Relaxed structures: CuSnAs2

Films of CuSnAs2 with (110) faces were cut to different thicknesses. Each has the bulk's composition, and bare surfaces. The in-plane lattice was held at the bulk's, and all atoms relaxed.

The (110) surface of CuSnAs2 (I-42d), 4.1 Å film, relaxed in PBE (GPAW):
8
Lattice="7.1404 0.0025 0 -2.3927 6.7276 0 0 0 15.4159" pbc="T T F"
As -1.109 5.584 6.342
As 3.797 2.568 6.51
Sn 3.353 0.181 7.423
Cu 5.839 3.446 7.382
Sn 6.923 0.183 7.993
Cu 2.269 3.444 8.034
As 0.226 2.567 8.906
As 2.461 5.585 9.074

The (110) surface of CuSnAs2 (I-42d), 6.2 Å film, relaxed in PBE (GPAW):
12
Lattice="7.1404 0.0025 0 -2.3927 6.7276 0 0 0 17.4744" pbc="T T F"
As -0.876 6.056 6.553
As 4.38 3.544 7.167
Sn 3.285 1.054 7.564
As 2.599 5.649 7.757
Cu -0.301 4.103 7.921
Cu 2.198 3.489 8.737
Sn -2.279 6.647 8.737
Cu 0.782 5.637 9.554
As 0.298 2.387 9.717
Sn 4.857 3.282 9.91
As 2.878 1.415 10.308
As -1.252 5.524 10.921

The (110) surface of CuSnAs2 (I-42d), 8.2 Å film, relaxed in PBE (GPAW):
16
Lattice="7.1404 0.0025 0 -2.3927 6.7276 0 0 0 19.533" pbc="T T F"
As -1.348 6.028 6.3
As 3.969 2.675 6.788
Sn 3.339 0.209 7.209
Cu -1.168 3.84 7.157
Cu 2.464 2.99 8.589
Sn 4.663 6.588 8.647
As 0.055 2.531 8.675
As 2.25 5.421 8.921
As 3.446 2.057 10.612
Sn 5.859 3.225 10.886
As -1.141 5.895 10.858
Cu 1.268 6.354 10.944
Sn 2.143 3.572 12.324
Cu 0.028 0.477 12.376
As 2.773 6.039 12.745
As -0.152 2.665 13.233
